Computed properties of Bi2S2BrCl (Pmn21)

Bi2S2BrCl was modelled from BiSBr (Pnma) by replacing 50% of the Br by Cl in an ordered pattern.

Method
PBE+D3(BJ): plane-wave DFT (VASP), gave the structure
G0W0@PBE: many-body GW (VASP), at the PBE+D3(BJ) geometry
PET-MAD-S 1.6+D3(BJ): machine-learned potential, relaxed for itself

Computing times, on virtual CPUs of a shared server
Method | k-points | One run
PBE+D3(BJ) (VASP) | 3×6×3 | 4.2 min on 1 CPU
LAK (VASP) | 3×6×3 | 6.9 min on 1 CPU
HSE06 (VASP) | 2×3×2 | 8.1 min on 2 CPUs
G0W0@PBE (VASP) | 1×3×1 | 13 min on 8 CPUs
PET-MAD-S 1.6+D3(BJ) | n/a | under 1 s on 1 CPU
One run is the wall time to compute the 12-atom cell from scratch, at fixed geometry with those k-points, plus any analysis of its bands, orbitals and charges, which differs between methods.

The G0W0@PBE k-mesh misses a band edge, which was reached by a step of 0.12 eV along the PBE+D3(BJ) bands. Spin-orbit coupling is left out of the properties listed below, though the crystal holds Bi. The formation energy's elemental references include the Br2 molecule and the S8 molecule.

Structure
{"space_group": "Pmn21 (No. 31)", "abc_angstrom": [4.022, 8.041, 9.666], "angles": [90, 90, 90], "sites": [["S", "2a", 0, 0.9178, 0.9485], ["S", "2a", 0, 0.4235, 0.5558], ["Br", "2a", 0, 0.2371, 0.1711], ["Cl", "2a", 0, 0.7392, 0.3174], ["Bi", "2a", 0, 0.1113, 0.6386], ["Bi", "2a", 0, 0.6055, 0.8686]]}

Properties
Band gap (eV): PBE+D3(BJ) gives 1.86, G0W0@PBE gives 2.57
Formation energy (eV/atom): PBE+D3(BJ) gives −0.759, PET-MAD-S 1.6+D3(BJ) gives −0.840
Volume per atom (Å³): PBE+D3(BJ) gives 26.05, PET-MAD-S 1.6+D3(BJ) gives 26.60
Bulk modulus (GPa): PET-MAD-S 1.6+D3(BJ) gives 24

In PBE+D3(BJ) the gap is indirect; the valence edge is mainly S p; the conduction edge is mainly Bi p.

Experiment
A sample of this composition has been made, with a cell that fits Pnma (Schultz et al., 2014).

Stability
At 0 K, PET-MAD-S 1.6+D3(BJ) finds no imaginary vibration in a supercell of 24 atoms.